Computed properties of Fe2NCl (C2)

Fe2NCl was built from Cu2NCl (C2; itself made from CuO by substitution) by replacing Cu by Fe.

The geometry is from PBEsol (VASP, 520 eV cutoff) under symmetry constraints.

Computing times, on virtual CPUs of a shared server
Method | k-points | One run
PBEsol (VASP) | 12×12×6 | 3.6 min on 2 CPUs
One run is the wall time to compute the 4-atom cell from scratch, at fixed geometry with those k-points, plus any analysis of its bands, orbitals and charges, which differs between methods.

The cell's proportions changed by 37% as it relaxed. A machine-learned potential finds that this structure, once disturbed, distorts and gains at least 43 meV per atom. The density of states is a broadened average over interpolated bands, and can be 20% or more from the value at the Fermi level itself. The Fermi velocity is from interpolated bands, which at times puts it 10 to 20% too low. Bulk Fe2NCl was computed with parallel spins. At its relaxed geometry under PBEsol, the lower of two antiparallel starts ends about 25 meV per magnetic atom higher, and no other order was tried.

Property | PBEsol
Formation energy (eV/atom) | −0.035
Spin moment per atom (μB) | 0.83
Volume per atom (Å³) | 12.57
Density of states at E_F (states/eV per atom) | 0.81
Mean Fermi velocity (10⁵ m/s) | 1.4

It has no band gap in PBEsol, and the states at the Fermi level are mainly Fe d. In GPAW, PBEsol gives a formation energy of 0.010 eV/atom. Local-orbital PBEsol in the program SIESTA has no result, as its relaxation didn't settle in 14 steps. Local-orbital PBE in the program CP2K has no result, as it didn't converge within the allowed steps.

The crystal is monoclinic, C2 (No. 5), with a = 4.921 Å, b = 3.741 Å, c = 5.578 Å, β = 101.6°. Its sites are N 2b (0, 0.597, 1/2); Cl 2a (0, 0.429, 0); Fe 4c (0.227, 0.237, 0.647).